Relaxed structures: Ba2MoNiO6

One point defect at a time was put into Ba2MoNiO6: Mo-on-Ni antisite; Ni-on-Mo antisite; Li interstitial. The perfect cell has 40 atoms. Its lattice was held, and the atoms relaxed.

Ba2MoNiO6 (Fm-3m), spin-polarized, not the ground state, relaxed in r2SCAN:
{"group": "Fm-3m", "cell": {"a": 8.05}, "sites": [["Ba", "8c", 0.25, 0.25, 0.25], ["Mo", "4a", 0, 0, 0], ["Ni", "4b", 0, 0, 0.5], ["O", "24e", 0, 0, 0.2395]]}

A neutral Mo-on-Ni antisite in Ba2MoNiO6 (Fm-3m), 40-atom cell, spin-polarized, not the ground state, relaxed in r2SCAN:
{"group": "Pm-3m", "cell": {"a": 8.05}, "sites": [["Ba", "8g", 0.2473, 0.2473, 0.2473], ["Mo", "1a", 0, 0, 0], ["Mo", "1b", 0.5, 0.5, 0.5], ["Mo", "3c", 0, 0.5, 0.5], ["Ni", "3d", 0, 0, 0.5], ["O", "6e", 0, 0, 0.2391], ["O", "6f", 0.2454, 0.5, 0.5], ["O", "12h", 0, 0.2594, 0.5]]}

A neutral Mo-on-Ni antisite in Ba2MoNiO6 (Fm-3m), 40-atom cell, spin-polarized, not the ground state, relaxed in PBEsol:
{"group": "Pm-3m", "cell": {"a": 7.977}, "sites": [["Ba", "8g", 0.2461, 0.2461, 0.2461], ["Mo", "1a", 0, 0, 0], ["Mo", "1b", 0.5, 0.5, 0.5], ["Mo", "3c", 0, 0.5, 0.5], ["Ni", "3d", 0, 0, 0.5], ["O", "6e", 0, 0, 0.241], ["O", "6f", 0.2485, 0.5, 0.5], ["O", "12h", 0, 0.2587, 0.5]]}

A neutral Mo-on-Ni antisite in Ba2MoNiO6 (Fm-3m), 40-atom cell, spin-polarized, not the ground state, relaxed in r2SCAN+rVV10:
{"group": "Pm-3m", "cell": {"a": 8.019}, "sites": [["Ba", "8g", 0.2473, 0.2473, 0.2473], ["Mo", "1a", 0, 0, 0], ["Mo", "1b", 0.5, 0.5, 0.5], ["Mo", "3c", 0, 0.5, 0.5], ["Ni", "3d", 0, 0, 0.5], ["O", "6e", 0, 0, 0.2397], ["O", "6f", 0.2457, 0.5, 0.5], ["O", "12h", 0, 0.2588, 0.5]]}

A neutral Ni-on-Mo antisite in Ba2MoNiO6 (Fm-3m), 40-atom cell, spin-polarized, not the ground state, relaxed in PBEsol:
{"group": "Pm-3m", "cell": {"a": 7.977}, "sites": [["Ba", "8g", 0.2445, 0.2445, 0.2445], ["Mo", "3c", 0, 0.5, 0.5], ["Ni", "1a", 0, 0, 0], ["Ni", "1b", 0.5, 0.5, 0.5], ["Ni", "3d", 0, 0, 0.5], ["O", "6e", 0, 0, 0.2528], ["O", "6f", 0.2407, 0.5, 0.5], ["O", "12h", 0, 0.2578, 0.5]]}

A neutral Ni-on-Mo antisite in Ba2MoNiO6 (Fm-3m), 40-atom cell, spin-polarized, not the ground state, relaxed in r2SCAN+rVV10:
{"group": "Pm-3m", "cell": {"a": 8.019}, "sites": [["Ba", "8g", 0.246, 0.246, 0.246], ["Mo", "3c", 0, 0.5, 0.5], ["Ni", "1a", 0, 0, 0], ["Ni", "1b", 0.5, 0.5, 0.5], ["Ni", "3d", 0, 0, 0.5], ["O", "6e", 0, 0, 0.243], ["O", "6f", 0.2392, 0.5, 0.5], ["O", "12h", 0, 0.2589, 0.5]]}

A neutral Li interstitial in Ba2MoNiO6 (Fm-3m), 40-atom cell, spin-polarized, not the ground state, relaxed in r2SCAN:
{"group": "Cmmm", "cell": {"a": 11.385, "b": 11.385, "c": 8.05}, "sites": [["Ba", "4k", 0, 0, 0.2544], ["Ba", "4l", 0, 0.5, 0.2102], ["Ba", "8m", 0.25, 0.25, 0.2503], ["Li", "2c", 0, 0.5, 0.5], ["Mo", "4g", 0.243, 0, 0], ["Mo", "4j", 0, 0.2507, 0.5], ["Ni", "4h", 0.2498, 0.5, 0.5], ["Ni", "4i", 0, 0.248, 0], ["O", "8n", 0, 0.2504, 0.2612], ["O", "8o", 0.2492, 0, 0.238], ["O", "8p", 0.1268, 0.1202, 0], ["O", "8p", 0.1315, 0.378, 0], ["O", "8q", 0.1165, 0.3775, 0.5], ["O", "8q", 0.1216, 0.1322, 0.5]]}

A neutral Li interstitial in Ba2MoNiO6 (Fm-3m), 40-atom cell, spin-polarized, not the ground state, relaxed in PBEsol:
{"group": "Cmmm", "cell": {"a": 11.281, "b": 11.281, "c": 7.977}, "sites": [["Ba", "4k", 0, 0, 0.255], ["Ba", "4l", 0, 0.5, 0.209], ["Ba", "8m", 0.25, 0.25, 0.2504], ["Li", "2c", 0, 0.5, 0.5], ["Mo", "4g", 0.2424, 0, 0], ["Mo", "4j", 0, 0.2508, 0.5], ["Ni", "4h", 0.2495, 0, 0.5], ["Ni", "4i", 0, 0.2477, 0], ["O", "8n", 0, 0.2503, 0.2593], ["O", "8o", 0.2489, 0, 0.24], ["O", "8p", 0.1266, 0.1206, 0], ["O", "8p", 0.1321, 0.3786, 0], ["O", "8q", 0.1169, 0.377, 0.5], ["O", "8q", 0.1218, 0.1324, 0.5]]}

A neutral Li interstitial in Ba2MoNiO6 (Fm-3m), 40-atom cell, spin-polarized, not the ground state, relaxed in r2SCAN+rVV10:
{"group": "Cmmm", "cell": {"a": 11.341, "b": 11.341, "c": 8.019}, "sites": [["Ba", "4k", 0, 0, 0.2541], ["Ba", "4l", 0, 0.5, 0.2106], ["Ba", "8m", 0.25, 0.25, 0.2502], ["Li", "2c", 0, 0.5, 0.5], ["Mo", "4g", 0.2431, 0, 0], ["Mo", "4j", 0, 0.2506, 0.5], ["Ni", "4h", 0.25, 0, 0.5], ["Ni", "4i", 0, 0.2482, 0], ["O", "8n", 0, 0.2505, 0.2605], ["O", "8o", 0.2493, 0, 0.2387], ["O", "8p", 0.1265, 0.1205, 0], ["O", "8p", 0.1313, 0.3776, 0], ["O", "8q", 0.1169, 0.3775, 0.5], ["O", "8q", 0.1218, 0.1318, 0.5]]}
